Relaxed structures: BaWO4

The crystal structure of BaWO4 was changed from I41/a to C2/c or Cmcm. The composition was held, and the atoms and the lattice relaxed within each structure's symmetry.

BaWO4 (I41/a), started as I41/a, relaxed in r2SCAN (VASP):
{"group": "I4_1/a", "origin": 2, "cell": {"a": 5.653, "c": 12.664}, "sites": [["Ba", "4a", 0, 0.25, 0.125], ["O", "16f", 0.1269, 0.4806, 0.7041], ["W", "4b", 0, 0.25, 0.625]]}

BaWO4 (I41/a), started as I41/a, relaxed in OFR2 (VASP):
{"group": "I4_1/a", "origin": 2, "cell": {"a": 5.606, "c": 12.552}, "sites": [["Ba", "4a", 0, 0.25, 0.125], ["O", "16f", 0.1301, 0.0179, 0.7051], ["W", "4b", 0, 0.25, 0.625]]}

BaWO4 (Cmcm), unstable to distortion according to a learned potential, relaxed in r2SCAN (VASP):
{"group": "Cmcm", "cell": {"a": 3.965, "b": 14.483, "c": 5.943}, "sites": [["Ba", "4c", 0, 0.3587, 0.75], ["O", "4a", 0, 0, 0], ["O", "4c", 0, 0.418, 0.25], ["O", "8f", 0, 0.1817, 0.5305], ["W", "4c", 0, 0.0949, 0.75]]}

BaWO4 (Cmcm), unstable to distortion according to a learned potential, relaxed in PBEsol (VASP):
{"group": "Cmcm", "cell": {"a": 3.951, "b": 14.439, "c": 5.894}, "sites": [["Ba", "4c", 0, 0.355, 0.75], ["O", "4a", 0, 0, 0], ["O", "4c", 0, 0.4173, 0.25], ["O", "8f", 0, 0.1824, 0.5284], ["W", "4c", 0, 0.0945, 0.75]]}

BaWO4 (Cmcm), unstable to distortion according to a learned potential, relaxed in OFR2 (VASP):
{"group": "Cmcm", "cell": {"a": 3.958, "b": 14.361, "c": 5.893}, "sites": [["Ba", "4c", 0, 0.3587, 0.75], ["O", "4a", 0, 0, 0], ["O", "4c", 0, 0.417, 0.25], ["O", "8f", 0, 0.1836, 0.5273], ["W", "4c", 0, 0.0959, 0.75]]}
